Relaxed structures: PbTiO3

Biaxial strain was applied to PbTiO3 in the (100) plane. Positive strain is tensile. The atoms and the rest of the lattice relaxed, so that the only stress is the imposed one.

PbTiO3 (Amm2), -1% biaxial strain in the (100) plane, relaxed in PBE (Quantum ESPRESSO):
{"group": "Amm2", "cell": {"a": 3.937, "b": 5.642, "c": 5.807}, "sites": [["O", "2a", 0, 0, 0.5504], ["O", "4e", 0.5, 0.2486, 0.7955], ["Pb", "2a", 0, 0, 0.9698], ["Ti", "2b", 0.5, 0, 0.4958]]}

PbTiO3 (Amm2), -2% biaxial strain in the (100) plane, relaxed in PBE (Quantum ESPRESSO):
{"group": "Amm2", "cell": {"a": 3.968, "b": 5.585, "c": 5.749}, "sites": [["O", "2a", 0, 0, 0.5478], ["O", "4e", 0.5, 0.2473, 0.7937], ["Pb", "2a", 0, 0, 0.9733], ["Ti", "2b", 0.5, 0, 0.4985]]}

PbTiO3 (Amm2), -3% biaxial strain in the (100) plane, relaxed in PBE (Quantum ESPRESSO):
{"group": "Amm2", "cell": {"a": 3.999, "b": 5.528, "c": 5.69}, "sites": [["O", "2a", 0, 0, 0.545], ["O", "4e", 0.5, 0.2463, 0.7918], ["Pb", "2a", 0, 0, 0.9773], ["Ti", "2b", 0.5, 0, 0.5011]]}

PbTiO3 (Amm2), -3% biaxial strain in the (100) plane, other dimensions held, relaxed in PBE (Quantum ESPRESSO):
{"group": "Amm2", "cell": {"a": 3.908, "b": 5.528, "c": 5.69}, "sites": [["O", "2a", 0, 0, 0.5457], ["O", "4e", 0.5, 0.2467, 0.7894], ["Pb", "2a", 0, 0, 0.9818], ["Ti", "2b", 0.5, 0, 0.5006]]}
